Relaxed structures: W3MoGe3Si5

Biaxial strain was applied to W3MoGe3Si5 in the (001) plane. Positive strain is tensile. The atoms and the rest of the lattice relaxed, so that the only stress is the imposed one.

W3MoGe3Si5 (P4mm), -1.2% biaxial strain in the (001) plane, relaxed in PBEsol (VASP):
{"group": "P4mm", "cell": {"a": 3.2, "c": 16.032}, "sites": [["Ge", "1a", 0, 0, 0.6694], ["Ge", "1b", 0.5, 0.5, 0.5774], ["Ge", "1b", 0.5, 0.5, 0.9213], ["Mo", "1a", 0, 0, 0.0055], ["Si", "1a", 0, 0, 0.1677], ["Si", "1a", 0, 0, 0.3303], ["Si", "1a", 0, 0, 0.8346], ["Si", "1b", 0.5, 0.5, 0.0859], ["Si", "1b", 0.5, 0.5, 0.4117], ["W", "1a", 0, 0, 0.4928], ["W", "1b", 0.5, 0.5, 0.2494], ["W", "1b", 0.5, 0.5, 0.754]]}

W3MoGe3Si5 (P4mm), +1.2% biaxial strain in the (001) plane, relaxed in PBEsol (VASP):
{"group": "P4mm", "cell": {"a": 3.278, "c": 15.862}, "sites": [["Ge", "1a", 0, 0, 0.6695], ["Ge", "1b", 0.5, 0.5, 0.5775], ["Ge", "1b", 0.5, 0.5, 0.9214], ["Mo", "1a", 0, 0, 0.0049], ["Si", "1a", 0, 0, 0.1681], ["Si", "1a", 0, 0, 0.3301], ["Si", "1a", 0, 0, 0.8343], ["Si", "1b", 0.5, 0.5, 0.0854], ["Si", "1b", 0.5, 0.5, 0.4124], ["W", "1a", 0, 0, 0.4935], ["W", "1b", 0.5, 0.5, 0.2495], ["W", "1b", 0.5, 0.5, 0.7535]]}

W3MoGe3Si5 (P4mm), +2.4% biaxial strain in the (001) plane, relaxed in PBEsol (VASP):
{"group": "P4mm", "cell": {"a": 3.316, "c": 15.793}, "sites": [["Ge", "1a", 0, 0, 0.6695], ["Ge", "1b", 0.5, 0.5, 0.5776], ["Ge", "1b", 0.5, 0.5, 0.9214], ["Mo", "1a", 0, 0, 0.0046], ["Si", "1a", 0, 0, 0.1682], ["Si", "1a", 0, 0, 0.33], ["Si", "1a", 0, 0, 0.8342], ["Si", "1b", 0.5, 0.5, 0.0853], ["Si", "1b", 0.5, 0.5, 0.4127], ["W", "1a", 0, 0, 0.4937], ["W", "1b", 0.5, 0.5, 0.2495], ["W", "1b", 0.5, 0.5, 0.7533]]}

W3MoGe3Si5 (P4mm), +2.4% biaxial strain in the (001) plane, other dimensions held, relaxed in PBEsol (VASP):
{"group": "P4mm", "cell": {"a": 3.316, "c": 15.941}, "sites": [["Ge", "1a", 0, 0, 0.6698], ["Ge", "1b", 0.5, 0.5, 0.5771], ["Ge", "1b", 0.5, 0.5, 0.9216], ["Mo", "1a", 0, 0, 0.0049], ["Si", "1a", 0, 0, 0.1683], ["Si", "1a", 0, 0, 0.3299], ["Si", "1a", 0, 0, 0.8341], ["Si", "1b", 0.5, 0.5, 0.0854], ["Si", "1b", 0.5, 0.5, 0.4125], ["W", "1a", 0, 0, 0.4933], ["W", "1b", 0.5, 0.5, 0.2495], ["W", "1b", 0.5, 0.5, 0.7536]]}
